Crystal record: KNaFeF4 (Amm2)

This crystal was built from KNaNiF4 (I4mm; itself made from K2NiF4 by substitution) by replacing Ni by Fe.

PBEsol: plane-wave DFT, gave the structure
PBE0: hybrid DFT, at the PBEsol geometry
SevenNet-l3i5: machine-learned potential, relaxed for itself

Computing times, on virtual CPUs of a shared Intel Xeon (Granite Rapids) server
Method | k-points | One run
PBEsol | 4×5×5 | 2.3 min on 2 CPUs
r2SCAN | 4×5×5 | 3.3 min on 2 CPUs
PBE0 | 3×3×3 | 2.8 min on 4 CPUs
SevenNet-l3i5 | n/a | under 1 s on 1 CPU
One run is the wall time to compute the 14-atom cell from scratch, at fixed geometry with those k-points, plus any analysis of its bands, orbitals and charges, which differs between methods.

To within 0.02 Å, the relaxed crystal has the higher symmetry I4mm. A machine-learned potential finds that this structure, once disturbed, distorts and gains at least 14 meV per atom. In a test of crystals so near a higher symmetry, about one in twenty had stopped over 1 meV per atom short of its minimum. The spins were started antiparallel, and another order may lie lower. A review of the runs doubts the band gap from PBE0, as the run may have ended in a false, metastable or unconverged electronic or spin state.

{"space_group": "Amm2 (No. 38)", "abc_angstrom": [5.843, 5.843, 12.096], "angles": [90, 90, 90], "sites": [["F", "8f", 0.25, 0.25, 0.0066], ["F", "2b", 0.5, 0, 0.6589], ["F", "2b", 0.5, 0, 0.3331], ["Na", "2b", 0.5, 0, 0.1371], ["K", "2b", 0.5, 0, 0.8597], ["Fe", "2a", 0, 0, 0.9979], ["F", "2a", 0, 0, 0.1589], ["F", "2a", 0, 0, 0.8331], ["Na", "2a", 0, 0, 0.6372], ["K", "2a", 0, 0, 0.3597], ["Fe", "2b", 0.5, 0, 0.4979]]}

Fe has 6 F at 1.95 to 2.07 Å.

At 0 K, SevenNet-l3i5 finds it unstable, with imaginary vibration at the zone centre (down to 108i cm⁻¹).

Property | Method and value
Band gap (eV) | PBEsol gives 0.32, PBE0 gives 3.78
Formation energy (eV/atom) | PBEsol gives −2.330
Volume per atom (Å³) | PBEsol gives 14.75, SevenNet-l3i5 gives 15.68

In PBEsol the gap is nearly direct in this ordered cell; the valence edge is mainly Fe d; the conduction edge is mainly Fe d.